Relaxed structures: K2TaNbO6

In K2TaNbO6, one O atom in 18 (site 1 of 5) was replaced by N or Cl. All runs used one cell of 30 atoms, in which the atoms and the lattice relaxed.

K2TaNbO6 (C2), relaxed in PBEsol (VASP):
{"group": "C2", "cell": {"a": 7.965, "b": 8.027, "c": 3.982, "beta": 90.01}, "sites": [["K", "4c", 0.2493, 0.7533, 0.5], ["Nb", "2a", 0, 0.4983, 0], ["O", "2a", 0, 0.2604, 0], ["O", "2a", 0, 0.7603, 0], ["O", "2b", 0, 0.0107, 0.5], ["O", "2b", 0, 0.5095, 0.5], ["O", "4c", 0.2497, 0.5101, 0], ["Ta", "2a", 0, 0.9991, 0]]}

N substituting for O (site 1 of 5) in K2TaNbO6 (C2), 1 in 18, spin-polarized, relaxed in PBEsol (VASP):
30
Lattice="-3.9945 4.0193 3.9994 3.9963 -4.0175 3.9994 3.9954 8.0368 0.0026" pbc="T T T"
K 2.01 2.024 1.939
O -0.018 4.047 1.915
O 3.982 3.992 1.927
O 3.982 7.967 1.913
K 2.016 6.046 1.971
O 3.977 -2.032 3.933
O 1.96 0.021 3.932
N -0.013 1.998 3.927
O 3.975 1.984 3.929
O -1.996 3.985 3.929
O 1.969 3.954 3.928
O 5.977 3.984 3.93
O 3.951 5.961 3.927
O 0.01 6.054 3.923
O 2 8.08 3.933
O -0.011 10.016 3.934
Nb 0.053 0.033 3.981
Nb 4.074 0.059 3.997
Ta 4.012 4.046 3.991
Ta 0.008 4.074 4
Nb 0.061 8.085 3.994
K 2.01 -1.993 5.934
O -0.018 4.05 5.944
O 3.981 3.996 5.932
K -1.987 2.031 5.985
K 2.012 2.029 5.986
K 2.018 6.041 5.96
O 3.982 7.964 5.952
O 1.983 4.014 7.933
Ta 0.002 0.032 7.971

Cl substituting for O (site 1 of 5) in K2TaNbO6 (C2), 1 in 18, relaxed in PBEsol (VASP):
30
Lattice="-3.9687 4.1789 3.9688 3.9687 -4.1787 3.9685 3.9719 8.3613 0.0003" pbc="T T T"
K 2.009 2.164 1.881
O 3.972 4.186 1.934
O -0.006 4.3 1.932
K 1.985 6.272 1.877
O 3.979 8.233 1.931
O 3.966 -2.109 3.917
O 1.975 -0.139 3.917
Nb 3.941 -0.032 3.918
Cl 0.012 2.087 3.917
O 3.904 2.086 3.917
Ta 3.96 4.027 3.917
O 5.959 4.145 3.917
O -1.967 4.305 3.917
O 1.976 4.273 3.917
Ta 0.01 4.546 3.918
O 3.98 6.13 3.917
O -0.005 6.404 3.917
Nb 3.957 7.983 3.917
O 2.002 8.27 3.917
Nb 0.009 8.527 3.917
O 0.064 10.461 3.917
O 3.972 4.187 5.9
O -0.005 4.3 5.901
K 5.935 6.213 5.862
O 3.979 8.233 5.903
K 1.966 10.392 5.941
K 2.009 2.164 5.953
K 1.985 6.272 5.957
Ta 0.02 0.053 7.885
O 1.981 4.214 7.886
